Crystal record: NbWZr2Se8 (P3m1)

NbWZr2Se8 was derived from NbWRe2Se8 (P3m1; itself made from WSe2 by substitution) by replacing Re by Zr.

How was it computed?
VASP relaxed the cell in rev-vdW-DF2, with PBE PAW potentials (Se, Zr_sv, Nb_sv, W_sv), a 450 eV cutoff, Gaussian smearing of 0.1 eV. That geometry also served for r2SCAN (VASP).

Computing times, on virtual CPUs of a shared server
Method | k-points | One run
rev-vdW-DF2 (VASP) | 11×11×1 | 2.8 min on 8 CPUs
r2SCAN (VASP) | 11×11×1 | 31 min on 2 CPUs
One run is the wall time to compute the 12-atom cell from scratch, at fixed geometry with those k-points, plus any analysis of its bands, orbitals and charges, which differs between methods.

The density of states is a broadened average over interpolated bands, and can be 20% or more from the value at the Fermi level itself.

Where are the atoms?
The crystal is trigonal (P3m1). Its primitive cell in fractional coordinates:
a, b, c = 3.525, 3.525, 25.828 Å; α, β, γ = 90°, 90°, 120°
Se 0.6667 0.3333 0.4448
Se 0 0 0.1899
Se 0.6667 0.3333 0.3103
Se 0 0 0.0554
Se 0.6667 0.3333 0.9369
Se 0 0 0.6894
Se 0.6667 0.3333 0.8086
Se 0 0 0.5647
Nb 0 0 0.873
W 0.6667 0.3333 0.6271
Zr 0 0 0.3774
Zr 0.6667 0.3333 0.1226

What does the calculation predict?
Volume per atom (Å³): rev-vdW-DF2 gives 23.16
Density of states within 0.4 eV of E_F (states/eV per atom): rev-vdW-DF2 gives 0.41, r2SCAN gives 0.35

It has no band gap in rev-vdW-DF2, and the states at the Fermi level are mainly Nb d and Se p.